Relaxed structures: Pb2CdSnTe4

A uniaxial stress strained Pb2CdSnTe4 along [0001]. Positive strain is tensile. The atoms and the rest of the lattice relaxed, so that the only stress is the imposed one.

Pb2CdSnTe4 (R3m), relaxed in HISS (our DFT code):
{"group": "R3m", "cell": {"a": 4.499, "c": 44.513}, "sites": [["Cd", "3a", 0, 0, 0.6284], ["Pb", "3a", 0, 0, 0.1285], ["Pb", "3a", 0, 0, 0.3746], ["Sn", "3a", 0, 0, 0.8795], ["Te", "3a", 0, 0, 0.2499], ["Te", "3a", 0, 0, 0.5009], ["Te", "3a", 0, 0, 0.7467], ["Te", "3a", 0, 0, 0.9915]]}

Pb2CdSnTe4 (R3m), relaxed in LDA (CP2K):
{"group": "R3m", "cell": {"a": 4.419, "c": 42.873}, "sites": [["Cd", "3a", 0, 0, 0.6245], ["Pb", "3a", 0, 0, 0.1259], ["Pb", "3a", 0, 0, 0.3726], ["Sn", "3a", 0, 0, 0.8777], ["Te", "3a", 0, 0, 0.2528], ["Te", "3a", 0, 0, 0.5026], ["Te", "3a", 0, 0, 0.749], ["Te", "3a", 0, 0, 0.9948]]}

Pb2CdSnTe4 (R3m), -1% uniaxial strain along [0001], relaxed in r2SCAN (our DFT code):
{"group": "R3m", "cell": {"a": 4.533, "c": 43.606}, "sites": [["Cd", "3a", 0, 0, 0.6241], ["Pb", "3a", 0, 0, 0.1263], ["Pb", "3a", 0, 0, 0.3723], ["Sn", "3a", 0, 0, 0.8781], ["Te", "3a", 0, 0, 0.2526], ["Te", "3a", 0, 0, 0.5034], ["Te", "3a", 0, 0, 0.749], ["Te", "3a", 0, 0, 0.9942]]}

Pb2CdSnTe4 (R3m), -1% uniaxial strain along [0001], relaxed in HSE06 (our DFT code):
{"group": "R3m", "cell": {"a": 4.526, "c": 43.476}, "sites": [["Cd", "3a", 0, 0, 0.6244], ["Pb", "3a", 0, 0, 0.1264], ["Pb", "3a", 0, 0, 0.3724], ["Sn", "3a", 0, 0, 0.878], ["Te", "3a", 0, 0, 0.2526], ["Te", "3a", 0, 0, 0.5033], ["Te", "3a", 0, 0, 0.7488], ["Te", "3a", 0, 0, 0.994]]}

Pb2CdSnTe4 (R3m), -1% uniaxial strain along [0001], relaxed in HISS (our DFT code):
{"group": "R3m", "cell": {"a": 4.506, "c": 44.048}, "sites": [["Cd", "3a", 0, 0, 0.6275], ["Pb", "3a", 0, 0, 0.128], ["Pb", "3a", 0, 0, 0.3741], ["Sn", "3a", 0, 0, 0.8791], ["Te", "3a", 0, 0, 0.2506], ["Te", "3a", 0, 0, 0.5015], ["Te", "3a", 0, 0, 0.7472], ["Te", "3a", 0, 0, 0.9921]]}

Pb2CdSnTe4 (R3m), +1% uniaxial strain along [0001], relaxed in PBEsol (our DFT code):
{"group": "R3m", "cell": {"a": 4.447, "c": 43.73}, "sites": [["Cd", "3a", 0, 0, 0.6241], ["Pb", "3a", 0, 0, 0.1263], ["Pb", "3a", 0, 0, 0.3721], ["Sn", "3a", 0, 0, 0.8782], ["Te", "3a", 0, 0, 0.2529], ["Te", "3a", 0, 0, 0.5035], ["Te", "3a", 0, 0, 0.749], ["Te", "3a", 0, 0, 0.9939]]}

Pb2CdSnTe4 (R3m), +1% uniaxial strain along [0001], relaxed in HSE06 (our DFT code):
{"group": "R3m", "cell": {"a": 4.504, "c": 44.354}, "sites": [["Cd", "3a", 0, 0, 0.6261], ["Pb", "3a", 0, 0, 0.1274], ["Pb", "3a", 0, 0, 0.3734], ["Sn", "3a", 0, 0, 0.8788], ["Te", "3a", 0, 0, 0.2514], ["Te", "3a", 0, 0, 0.5023], ["Te", "3a", 0, 0, 0.7479], ["Te", "3a", 0, 0, 0.9928]]}

Pb2CdSnTe4 (R3m), +1% uniaxial strain along [0001], relaxed in HISS (our DFT code):
{"group": "R3m", "cell": {"a": 4.493, "c": 44.938}, "sites": [["Cd", "3a", 0, 0, 0.3711], ["Pb", "3a", 0, 0, 0.6252], ["Pb", "3a", 0, 0, 0.8712], ["Sn", "3a", 0, 0, 0.1204], ["Te", "3a", 0, 0, 0.0088], ["Te", "3a", 0, 0, 0.2536], ["Te", "3a", 0, 0, 0.4994], ["Te", "3a", 0, 0, 0.7504]]}

Pb2CdSnTe4 (R3m), +2% uniaxial strain along [0001], relaxed in r2SCAN (our DFT code):
{"group": "R3m", "cell": {"a": 4.497, "c": 44.928}, "sites": [["Cd", "3a", 0, 0, 0.3737], ["Pb", "3a", 0, 0, 0.6265], ["Pb", "3a", 0, 0, 0.8725], ["Sn", "3a", 0, 0, 0.1211], ["Te", "3a", 0, 0, 0.0071], ["Te", "3a", 0, 0, 0.2522], ["Te", "3a", 0, 0, 0.4981], ["Te", "3a", 0, 0, 0.7488]]}

Pb2CdSnTe4 (R3m), +2% uniaxial strain along [0001], relaxed in PBEsol (our DFT code):
{"group": "R3m", "cell": {"a": 4.432, "c": 44.163}, "sites": [["Cd", "3a", 0, 0, 0.3759], ["Pb", "3a", 0, 0, 0.6279], ["Pb", "3a", 0, 0, 0.8737], ["Sn", "3a", 0, 0, 0.1218], ["Te", "3a", 0, 0, 0.0061], ["Te", "3a", 0, 0, 0.251], ["Te", "3a", 0, 0, 0.4966], ["Te", "3a", 0, 0, 0.7471]]}

Pb2CdSnTe4 (R3m), +2% uniaxial strain along [0001], relaxed in HSE06 (our DFT code):
{"group": "R3m", "cell": {"a": 4.495, "c": 44.793}, "sites": [["Cd", "3a", 0, 0, 0.3729], ["Pb", "3a", 0, 0, 0.6261], ["Pb", "3a", 0, 0, 0.872], ["Sn", "3a", 0, 0, 0.1209], ["Te", "3a", 0, 0, 0.0078], ["Te", "3a", 0, 0, 0.2527], ["Te", "3a", 0, 0, 0.4983], ["Te", "3a", 0, 0, 0.7493]]}

Pb2CdSnTe4 (R3m), +2% uniaxial strain along [0001], relaxed in HISS (our DFT code):
{"group": "R3m", "cell": {"a": 4.486, "c": 45.383}, "sites": [["Cd", "3a", 0, 0, 0.3705], ["Pb", "3a", 0, 0, 0.6248], ["Pb", "3a", 0, 0, 0.8709], ["Sn", "3a", 0, 0, 0.1202], ["Te", "3a", 0, 0, 0.0092], ["Te", "3a", 0, 0, 0.2538], ["Te", "3a", 0, 0, 0.4997], ["Te", "3a", 0, 0, 0.7508]]}

Pb2CdSnTe4 (R3m), +2% uniaxial strain along [0001], relaxed in LDA (CP2K):
{"group": "R3m", "cell": {"a": 4.39, "c": 43.722}, "sites": [["Cd", "3a", 0, 0, 0.3753], ["Pb", "3a", 0, 0, 0.6273], ["Pb", "3a", 0, 0, 0.874], ["Sn", "3a", 0, 0, 0.1222], ["Te", "3a", 0, 0, 0.0053], ["Te", "3a", 0, 0, 0.2511], ["Te", "3a", 0, 0, 0.4975], ["Te", "3a", 0, 0, 0.7473]]}

Pb2CdSnTe4 (R3m), +2% uniaxial strain along [0001], other dimensions held, relaxed in r2SCAN (our DFT code):
{"group": "R3m", "cell": {"a": 4.518, "c": 44.928}, "sites": [["Cd", "3a", 0, 0, 0.6269], ["Pb", "3a", 0, 0, 0.1279], ["Pb", "3a", 0, 0, 0.3738], ["Sn", "3a", 0, 0, 0.8792], ["Te", "3a", 0, 0, 0.2509], ["Te", "3a", 0, 0, 0.5017], ["Te", "3a", 0, 0, 0.7474], ["Te", "3a", 0, 0, 0.9924]]}

Pb2CdSnTe4 (R3m), +2% uniaxial strain along [0001], other dimensions held, relaxed in PBEsol (our DFT code):
{"group": "R3m", "cell": {"a": 4.463, "c": 44.163}, "sites": [["Cd", "3a", 0, 0, 0.6242], ["Pb", "3a", 0, 0, 0.1264], ["Pb", "3a", 0, 0, 0.3722], ["Sn", "3a", 0, 0, 0.8782], ["Te", "3a", 0, 0, 0.2529], ["Te", "3a", 0, 0, 0.5033], ["Te", "3a", 0, 0, 0.7489], ["Te", "3a", 0, 0, 0.9939]]}

Pb2CdSnTe4 (R3m), +2% uniaxial strain along [0001], other dimensions held, relaxed in HSE06 (our DFT code):
{"group": "R3m", "cell": {"a": 4.511, "c": 44.793}, "sites": [["Cd", "3a", 0, 0, 0.6274], ["Pb", "3a", 0, 0, 0.1282], ["Pb", "3a", 0, 0, 0.3741], ["Sn", "3a", 0, 0, 0.8792], ["Te", "3a", 0, 0, 0.2505], ["Te", "3a", 0, 0, 0.5015], ["Te", "3a", 0, 0, 0.7471], ["Te", "3a", 0, 0, 0.9919]]}

Pb2CdSnTe4 (R3m), +2% uniaxial strain along [0001], other dimensions held, relaxed in HISS (our DFT code):
{"group": "R3m", "cell": {"a": 4.499, "c": 45.383}, "sites": [["Cd", "3a", 0, 0, 0.6297], ["Pb", "3a", 0, 0, 0.1292], ["Pb", "3a", 0, 0, 0.3753], ["Sn", "3a", 0, 0, 0.8799], ["Te", "3a", 0, 0, 0.2491], ["Te", "3a", 0, 0, 0.5002], ["Te", "3a", 0, 0, 0.746], ["Te", "3a", 0, 0, 0.9907]]}
